Relaxed structures: Sr2TiNbO6

In Sr2TiNbO6, a fraction x of the Sr atoms was replaced by Ba. Every composition used one cell of 10 atoms with 2 of these sites, and the atoms and the lattice relaxed.

BaSrTiNbO6 (Pmmm), relaxed in r2SCAN:
{"group": "Pmmm", "cell": {"a": 4.018, "b": 5.666, "c": 5.678}, "sites": [["Ba", "1e", 0, 0.5, 0], ["Nb", "1h", 0.5, 0.5, 0.5], ["O", "1a", 0, 0, 0], ["O", "1g", 0, 0.5, 0.5], ["O", "4v", 0.5, 0.2456, 0.2533], ["Sr", "1c", 0, 0, 0.5], ["Ti", "1b", 0.5, 0, 0]]}

BaSrTiNbO6 (Pmmm), relaxed in PBEsol:
{"group": "Pmmm", "cell": {"a": 3.997, "b": 5.634, "c": 5.646}, "sites": [["Ba", "1e", 0, 0.5, 0], ["Nb", "1h", 0.5, 0.5, 0.5], ["O", "1a", 0, 0, 0], ["O", "1g", 0, 0.5, 0.5], ["O", "4v", 0.5, 0.2455, 0.2526], ["Sr", "1c", 0, 0, 0.5], ["Ti", "1b", 0.5, 0, 0]]}
